Relaxed structures: NbTi3C4

In NbTi3C4, one C atom in 16 (site 3 of 3) was replaced by N or Si. All runs used one cell of 32 atoms, in which the atoms and the lattice relaxed.

N substituting for C (site 3 of 3) in NbTi3C4 (Pmmm), 1 in 16, relaxed in PBEsol (VASP):
{"group": "Fmmm", "cell": {"a": 8.666, "b": 12.247, "c": 12.263}, "sites": [["C", "4b", 0, 0, 0.5], ["C", "8c", 0, 0.25, 0.25], ["C", "8h", 0, 0.2493, 0], ["C", "8i", 0, 0, 0.2493], ["C", "32p", 0.2498, 0.1272, 0.1248], ["N", "4a", 0, 0, 0], ["Nb", "8d", 0.25, 0, 0.25], ["Nb", "8g", 0.2477, 0, 0.5], ["Ti", "8e", 0.25, 0.25, 0], ["Ti", "8f", 0.25, 0.25, 0.25], ["Ti", "16m", 0, 0.1267, 0.1249], ["Ti", "16m", 0, 0.1269, 0.3747]]}

N substituting for C (site 3 of 3) in NbTi3C4 (Pmmm), 1 in 16, relaxed in r2SCAN (VASP):
{"group": "Fmmm", "cell": {"a": 8.739, "b": 12.35, "c": 12.36}, "sites": [["C", "4b", 0, 0, 0.5], ["C", "8c", 0, 0.25, 0.25], ["C", "8h", 0, 0.2491, 0], ["C", "8i", 0, 0, 0.2491], ["C", "32p", 0.2498, 0.1269, 0.1248], ["N", "4a", 0, 0, 0], ["Nb", "8d", 0.25, 0, 0.25], ["Nb", "8g", 0.2463, 0, 0.5], ["Ti", "8e", 0.25, 0.25, 0], ["Ti", "8f", 0.25, 0.25, 0.25], ["Ti", "16m", 0, 0.1269, 0.1249], ["Ti", "16m", 0, 0.1273, 0.3745]]}

Si substituting for C (site 3 of 3) in NbTi3C4 (Pmmm), 1 in 16, relaxed in PBEsol (VASP):
{"group": "Fmmm", "cell": {"a": 8.802, "b": 12.376, "c": 12.387}, "sites": [["C", "4b", 0, 0, 0.5], ["C", "8c", 0, 0.25, 0.25], ["C", "8h", 0, 0.2499, 0.5], ["C", "8i", 0, 0, 0.2499], ["C", "32p", 0.2493, 0.1273, 0.3746], ["Nb", "8d", 0.25, 0, 0.25], ["Nb", "8g", 0.2329, 0, 0.5], ["Si", "4a", 0, 0, 0], ["Ti", "8e", 0.25, 0.25, 0], ["Ti", "8f", 0.25, 0.25, 0.25], ["Ti", "16m", 0, 0.1267, 0.3747], ["Ti", "16m", 0, 0.1346, 0.133]]}

Si substituting for C (site 3 of 3) in NbTi3C4 (Pmmm), 1 in 16, relaxed in r2SCAN (VASP):
{"group": "Fmmm", "cell": {"a": 8.876, "b": 12.483, "c": 12.488}, "sites": [["C", "4b", 0, 0, 0.5], ["C", "8c", 0, 0.25, 0.25], ["C", "8h", 0, 0.2496, 0.5], ["C", "8i", 0, 0, 0.2502], ["C", "32p", 0.2489, 0.1272, 0.3744], ["Nb", "8d", 0.25, 0, 0.25], ["Nb", "8g", 0.2335, 0, 0.5], ["Si", "4a", 0, 0, 0], ["Ti", "8e", 0.25, 0.25, 0], ["Ti", "8f", 0.25, 0.25, 0.25], ["Ti", "16m", 0, 0.1268, 0.3747], ["Ti", "16m", 0, 0.1343, 0.1326]]}
